Relaxed structures: TaVO5

Hydrostatic pressure was applied to TaVO5. The atoms and the lattice relaxed at each pressure.

TaVO5 (I4mm), at 4 GPa, relaxed in PBEsol (ABINIT):
{"group": "I4mm", "cell": {"a": 5.058, "c": 8.965}, "sites": [["O", "2a", 0, 0, 0.0075], ["O", "8c", 0.2423, 0.2423, 0.2477], ["Ta", "2a", 0, 0, 0.801], ["V", "2a", 0, 0, 0.2007]]}

TaVO5 (I4mm), at 8 GPa, relaxed in PBEsol (ABINIT):
{"group": "I4mm", "cell": {"a": 5.046, "c": 8.78}, "sites": [["O", "2a", 0, 0, 0.0073], ["O", "8c", 0.242, 0.242, 0.248], ["Ta", "2a", 0, 0, 0.7984], ["V", "2a", 0, 0, 0.2024]]}

TaVO5 (I4mm), at 16 GPa, relaxed in PBEsol (ABINIT):
{"group": "I4mm", "cell": {"a": 5.059, "c": 8.231}, "sites": [["O", "2a", 0, 0, 0.0046], ["O", "8c", 0.2405, 0.2405, 0.2505], ["Ta", "2a", 0, 0, 0.7856], ["V", "2a", 0, 0, 0.208]]}

TaVO5 (I4mm), at 16 GPa, relaxed in PBE (CP2K):
{"group": "I4mm", "cell": {"a": 5.093, "c": 8.203}, "sites": [["O", "2a", 0, 0, 0.0034], ["O", "8c", 0.2414, 0.2414, 0.2511], ["Ta", "2a", 0, 0, 0.7831], ["V", "2a", 0, 0, 0.209]]}
